Relaxed structures: Zn3SSe2

In Zn3SSe2, one S atom in 6 was replaced by Cl, As or I. All runs used one cell of 36 atoms, in which the atoms and the lattice relaxed.

Zn3SSe2 (Cc), relaxed in r2SCAN:
{"group": "Cc", "cell": {"a": 6.824, "b": 11.822, "c": 6.821, "beta": 109.44}, "sites": [["S", "4a", 0.3826, 0.4187, 0.1341], ["Se", "4a", 0.3819, 0.084, 0.1335], ["Se", "4a", 0.3829, 0.252, 0.6333], ["Zn", "4a", 0.0002, 0.0775, 0.9999], ["Zn", "4a", 0.0037, 0.2432, 0.5129], ["Zn", "4a", 0.0189, 0.4166, 0.0135]]}

Cl substituting for S in Zn3SSe2 (Cc), 1 in 6, relaxed in r2SCAN:
36
Lattice="-1.1473 -5.9596 -6.4692 -1.1464 5.9595 -6.4693 9.1684 0.0008 -6.4735" pbc="T T T"
Zn 5.75 -0.919 -16.195
S 4.622 0.972 -15.349
Zn 4.678 1.077 -13.019
Zn 4.668 -3.056 -12.932
Zn 1.059 -0.999 -12.914
Zn 8.014 3.061 -12.858
Se 6.935 -2.994 -12.087
Cl 3.464 -0.972 -12.062
Se 0.022 1.015 -12.057
Se 6.924 0.993 -12.084
Se 3.459 2.96 -12.077
S 6.916 4.991 -12.084
Zn 3.541 -4.961 -9.618
Zn -0.028 -3.062 -9.603
Zn 6.884 -3.057 -9.635
Zn 0.081 0.999 -9.601
Zn 6.984 1.001 -9.625
Zn 3.432 2.894 -9.619
Zn 3.438 -0.925 -9.461
Se 5.768 3.012 -8.882
Se 2.323 4.96 -8.867
Se 2.308 -2.98 -8.834
Se -1.118 -1 -8.849
Se 5.785 -1 -8.835
S 2.305 0.993 -8.82
Se -1.111 3.012 -8.84
Zn -1.143 -5.038 -6.468
Zn 2.277 0.925 -6.456
Zn 2.275 -2.899 -6.381
Zn -1.034 -0.993 -6.402
Zn 5.837 -0.999 -6.366
S 1.176 -0.971 -5.608
Se 4.599 0.988 -5.607
Se 1.169 2.941 -5.588
Zn 1.139 -0.922 -3.245
S 0.032 0.964 -2.365

Cl substituting for S in Zn3SSe2 (Cc), 1 in 6, relaxed in PBEsol:
36
Lattice="-1.1415 -5.9248 -6.4288 -1.1408 5.9249 -6.429 9.105 0.0007 -6.43" pbc="T T T"
Zn 5.705 -0.912 -16.093
S 4.587 0.965 -15.25
Zn 4.636 1.061 -12.931
Zn 4.629 -3.03 -12.846
Zn 1.056 -0.991 -12.829
Zn 7.955 3.047 -12.773
Se 6.888 -2.977 -12.008
Cl 3.441 -0.964 -11.984
Se 0.017 1.012 -11.981
Se 6.876 0.988 -12.006
Se 3.431 2.945 -11.999
S 6.865 4.964 -12.006
Zn 3.517 -4.932 -9.555
Zn 6.833 -3.043 -9.571
Zn 6.936 0.995 -9.562
Zn 3.406 2.874 -9.557
Zn -0.033 -3.047 -9.543
Zn 0.079 0.993 -9.539
Zn 3.412 -0.919 -9.413
Se 2.289 -2.964 -8.778
Se -1.114 -0.995 -8.795
Se 5.746 -0.995 -8.776
S 2.287 0.987 -8.764
Se -1.105 2.996 -8.784
Se 5.728 2.994 -8.827
Se 2.305 4.929 -8.814
Zn -1.138 -5.01 -6.43
Zn -1.028 -0.986 -6.361
Zn 2.259 0.918 -6.418
Zn 2.256 -2.879 -6.34
Zn 5.796 -0.992 -6.324
S 1.167 -0.964 -5.572
Se 4.564 0.982 -5.569
Se 1.16 2.922 -5.553
Zn 1.131 -0.915 -3.225
S 0.031 0.956 -2.349

As substituting for S in Zn3SSe2 (Cc), 1 in 6, relaxed in r2SCAN:
36
Lattice="-1.1277 -5.8846 -6.4635 -1.1363 5.8891 -6.4661 9.1677 -0.0052 -6.49" pbc="T T T"
Zn 5.759 -0.914 -16.188
S 4.647 0.976 -15.356
Zn 4.644 0.911 -13.005
Zn 4.646 -2.866 -12.907
Zn 1.24 -0.972 -12.866
Zn 8.031 3.024 -12.88
Se 6.951 -2.973 -12.103
As 3.47 -0.958 -12.05
Se 0.017 0.993 -12.054
Se 6.936 0.986 -12.101
Se 3.488 2.911 -12.073
S 6.919 4.924 -12.083
Zn 6.888 -3.002 -9.659
Zn 3.44 -0.904 -9.67
Zn 6.987 0.959 -9.652
Zn 3.551 -4.899 -9.616
Zn 0.024 -3.021 -9.608
Zn 0.124 0.984 -9.605
Zn 3.439 2.859 -9.616
Se 5.778 2.946 -8.889
Se 2.306 4.899 -8.866
Se 2.333 -2.934 -8.8
Se -1.101 -0.987 -8.836
Se 5.774 -0.993 -8.817
S 2.322 0.976 -8.79
Se -1.1 2.973 -8.836
Zn -1.126 -4.978 -6.476
Zn 2.293 -2.882 -6.364
Zn -1.018 -0.98 -6.392
Zn 5.845 -0.99 -6.382
Zn 2.299 0.931 -6.447
S 1.188 -0.958 -5.604
Se 4.618 0.987 -5.61
Se 1.161 2.922 -5.591
Zn 1.146 -0.912 -3.252
S 0.029 0.954 -2.369

As substituting for S in Zn3SSe2 (Cc), 1 in 6, relaxed in PBEsol:
36
Lattice="-1.1178 -5.853 -6.4219 -1.1234 5.8554 -6.423 9.1208 -0.0037 -6.4555" pbc="T T T"
Zn 5.737 -0.909 -16.089
S 4.635 0.971 -15.262
Zn 4.628 0.906 -12.928
Zn 4.626 -2.852 -12.827
Zn 1.238 -0.972 -12.781
Zn 7.993 3.01 -12.802
Se 6.922 -2.956 -12.035
As 3.463 -0.951 -11.977
Se 0.027 0.986 -11.977
Se 6.907 0.982 -12.031
Se 3.48 2.893 -12
S 6.889 4.899 -12.011
Zn 3.54 -4.873 -9.558
Zn 6.854 -2.986 -9.604
Zn 3.422 -0.896 -9.604
Zn 6.957 0.952 -9.596
Zn 3.428 2.841 -9.557
Zn 0.029 -3.009 -9.544
Zn 0.132 0.979 -9.542
Se -1.089 -0.983 -8.78
Se 5.744 -0.987 -8.769
Se 5.755 2.929 -8.837
Se -1.086 2.957 -8.779
Se 2.304 4.871 -8.808
Se 2.327 -2.918 -8.747
S 2.315 0.971 -8.735
Zn -1.117 -4.953 -6.436
Zn 2.291 0.925 -6.406
Zn 2.285 -2.865 -6.323
Zn -1.005 -0.974 -6.35
Zn 5.815 -0.984 -6.344
S 1.188 -0.953 -5.569
Se 4.597 0.983 -5.578
Se 1.158 2.905 -5.555
Zn 1.143 -0.906 -3.233
S 0.032 0.946 -2.354

I substituting for S in Zn3SSe2 (Cc), 1 in 6, relaxed in r2SCAN:
36
Lattice="-1.1549 -6.0008 -6.4994 -1.1551 6.0006 -6.4993 9.2308 -0.0003 -6.5031" pbc="T T T"
Zn 5.8 -0.925 -16.261
S 4.667 0.996 -15.451
Zn 4.793 -3.247 -13.07
Zn 0.871 -1.004 -13.053
Zn 4.798 1.244 -13.148
Zn 8.066 3.089 -12.929
Se 7.012 -3.029 -12.153
Se 6.999 1.01 -12.153
I 3.493 -0.983 -12.126
Se -0.01 1.032 -12.102
Se 3.484 3.011 -12.128
S 6.971 5.024 -12.131
Zn 6.942 -3.069 -9.692
Zn 7.04 0.997 -9.683
Zn 3.448 2.912 -9.652
Zn 3.566 -4.989 -9.649
Zn -0.032 -3.08 -9.631
Zn 0.077 1.005 -9.629
Zn 3.464 -0.931 -9.283
Se 5.815 3.013 -8.964
Se 2.312 4.997 -8.951
Se -1.124 -1.006 -8.89
Se 5.853 -1.008 -8.853
Se -1.12 3.035 -8.888
Se 2.312 -3.019 -8.845
S 2.306 1.019 -8.829
Zn -1.153 -5.083 -6.51
Zn 2.282 0.937 -6.466
Zn 2.283 -2.926 -6.391
Zn -1.036 -0.999 -6.445
Zn 5.901 -1.008 -6.382
S 1.175 -0.979 -5.639
Se 4.632 0.962 -5.627
Se 1.148 2.952 -5.603
Zn 1.125 -0.926 -3.275
S 0.029 0.971 -2.382

I substituting for S in Zn3SSe2 (Cc), 1 in 6, relaxed in PBEsol:
36
Lattice="-1.1487 -5.9637 -6.4584 -1.1494 5.963 -6.4577 9.1717 -0.0009 -6.4597" pbc="T T T"
Zn 5.76 -0.918 -16.159
S 4.634 0.986 -15.352
Zn 4.761 1.226 -13.06
Zn 4.756 -3.219 -12.982
Zn 0.873 -0.998 -12.963
Zn 8.013 3.072 -12.843
Se 6.968 -3.01 -12.072
Se 6.955 1.002 -12.07
S 6.926 4.993 -12.052
I 3.469 -0.978 -12.048
Se -0.012 1.029 -12.021
Se 3.457 2.992 -12.05
Zn 3.545 -4.959 -9.587
Zn -0.035 -3.063 -9.569
Zn 6.896 -3.055 -9.625
Zn 0.075 0.997 -9.564
Zn 6.995 0.993 -9.616
Zn 3.423 2.891 -9.589
Zn 3.439 -0.925 -9.246
Se 5.776 2.998 -8.908
Se 2.295 4.965 -8.894
Se 2.294 -3.002 -8.791
Se -1.12 -1.001 -8.833
Se 5.815 -1.003 -8.798
S 2.289 1.011 -8.775
Se -1.113 3.016 -8.83
Zn -1.146 -5.052 -6.469
Zn 2.266 -2.904 -6.352
Zn -1.03 -0.993 -6.402
Zn 2.266 0.927 -6.429
Zn 5.864 -1.002 -6.342
S 1.167 -0.972 -5.601
Se 4.598 0.954 -5.591
Se 1.14 2.93 -5.565
Zn 1.116 -0.919 -3.253
S 0.028 0.965 -2.365
